Computed properties of SrCuInS3 (P21/m)

The starting structure is a calculated one from the Open Quantum Materials Database.

How was it computed?
The geometry is from r2SCAN (our DFT code, 500 eV cutoff) under symmetry constraints. Values from the hybrid HSE06 (our DFT code) and PBEsol (Quantum ESPRESSO) follow a separate relaxation.

Computing times, on virtual CPUs of a shared AMD EPYC server
Method | k-points | One run
r2SCAN (our DFT code) | 3×6×3 | 52 s on 1 CPU
r2SCAN (VASP) | 3×6×3 | not given
PBEsol (Quantum ESPRESSO) | 3×6×3 | not given
r2SCAN+D3(BJ)-ATM (our DFT code) | 3×6×3 | 38 s on 1 CPU
TASK (VASP) | 3×6×3 | not given
HSE06 (our DFT code) | 3×6×3 | 66 s on 2 CPUs
HISS (our DFT code) | 2×4×2 | 92 s on 1 CPU
One run is the wall time to compute the 12-atom cell from scratch, at fixed geometry with those k-points, plus any analysis of its bands, orbitals and charges, which differs between methods. Semilocal runs correct the energies, forces and stresses of HISS (our DFT code) for a coarse k-mesh, and a single run's time leaves them out.

The formation energy's elemental references include the S8 molecule.

Where are the atoms?
The crystal is monoclinic (P21/m). Its primitive cell in POSCAR format:
SrCuInS3
1.0
8.1176 0 -0.0072
0 3.915 0
-2.0832 0 8.2161
S Cu Sr In
6 2 2 2
Direct
0.1117 0.75 0.863
0.8883 0.25 0.137
0.56 0.75 0.8422
0.44 0.25 0.1578
0.7754 0.75 0.4702
0.2246 0.25 0.5298
0.0695 0.75 0.5794
0.9305 0.25 0.4206
0.188 0.75 0.2435
0.812 0.25 0.7565
0.667 0.75 0.156
0.333 0.25 0.844

What does the calculation predict?
Band gap (eV): r2SCAN gives 0.98, HSE06 gives 1.71, PBEsol gives 0.64
Formation energy (eV/atom): r2SCAN gives −1.221, HSE06 gives −1.141, PBEsol gives −1.048
Volume per atom (Å³): r2SCAN gives 21.75, HSE06 gives 21.72, PBEsol gives 21.08
Harmonic-mean electron mass (m_e): r2SCAN gives 0.263, PBEsol gives 0.218

In r2SCAN the gap is nearly direct; the valence edge is mainly S p and Cu d. The hybrid HISS in our DFT code disagrees on the band gap, giving 2.16 eV.

What is known of its stability?
At 0 K, the machine-learned potential SevenNet-0 finds no imaginary vibration in a supercell of 24 atoms.